Relaxed structures: Mg2CdZnO4

Hydrostatic pressure was applied to Mg2CdZnO4. The atoms and the lattice relaxed at each pressure.

Mg2CdZnO4 (P4/mmm), relaxed in PBE (CP2K):
{"group": "P4/mmm", "cell": {"a": 4.467, "c": 4.483}, "sites": [["Cd", "1c", 0.5, 0.5, 0], ["Mg", "2e", 0, 0.5, 0.5], ["O", "1b", 0, 0, 0.5], ["O", "1d", 0.5, 0.5, 0.5], ["O", "2f", 0, 0.5, 0], ["Zn", "1a", 0, 0, 0]]}

Mg2CdZnO4 (P4/mmm), at 3 GPa, relaxed in PBEsol (VASP):
{"group": "P4/mmm", "cell": {"a": 4.376, "c": 4.376}, "sites": [["Cd", "1c", 0.5, 0.5, 0], ["Mg", "2e", 0, 0.5, 0.5], ["O", "1b", 0, 0, 0.5], ["O", "1d", 0.5, 0.5, 0.5], ["O", "2f", 0, 0.5, 0], ["Zn", "1a", 0, 0, 0]]}

Mg2CdZnO4 (P4/mmm), at 3 GPa, relaxed in PBE (CP2K):
{"group": "P4/mmm", "cell": {"a": 4.438, "c": 4.452}, "sites": [["Cd", "1c", 0.5, 0.5, 0], ["Mg", "2e", 0, 0.5, 0.5], ["O", "1b", 0, 0, 0.5], ["O", "1d", 0.5, 0.5, 0.5], ["O", "2f", 0, 0.5, 0], ["Zn", "1a", 0, 0, 0]]}

Mg2CdZnO4 (P4/mmm), at 6 GPa, relaxed in PBEsol (VASP):
{"group": "P4/mmm", "cell": {"a": 4.352, "c": 4.351}, "sites": [["Cd", "1c", 0.5, 0.5, 0], ["Mg", "2e", 0, 0.5, 0.5], ["O", "1b", 0, 0, 0.5], ["O", "1d", 0.5, 0.5, 0.5], ["O", "2f", 0, 0.5, 0], ["Zn", "1a", 0, 0, 0]]}

Mg2CdZnO4 (P4/mmm), at 6 GPa, relaxed in PBE (CP2K):
{"group": "P4/mmm", "cell": {"a": 4.41, "c": 4.423}, "sites": [["Cd", "1c", 0.5, 0.5, 0], ["Mg", "2e", 0, 0.5, 0.5], ["O", "1b", 0, 0, 0.5], ["O", "1d", 0.5, 0.5, 0.5], ["O", "2f", 0, 0.5, 0], ["Zn", "1a", 0, 0, 0]]}

Mg2CdZnO4 (P4/mmm), at 12 GPa, relaxed in PBEsol (VASP):
{"group": "P4/mmm", "cell": {"a": 4.308, "c": 4.308}, "sites": [["Cd", "1c", 0.5, 0.5, 0], ["Mg", "2e", 0, 0.5, 0.5], ["O", "1b", 0, 0, 0.5], ["O", "1d", 0.5, 0.5, 0.5], ["O", "2f", 0, 0.5, 0], ["Zn", "1a", 0, 0, 0]]}

Mg2CdZnO4 (P4/mmm), at 12 GPa, relaxed in PBE (CP2K):
{"group": "P4/mmm", "cell": {"a": 4.362, "c": 4.373}, "sites": [["Cd", "1c", 0.5, 0.5, 0], ["Mg", "2e", 0, 0.5, 0.5], ["O", "1b", 0, 0, 0.5], ["O", "1d", 0.5, 0.5, 0.5], ["O", "2f", 0, 0.5, 0], ["Zn", "1a", 0, 0, 0]]}
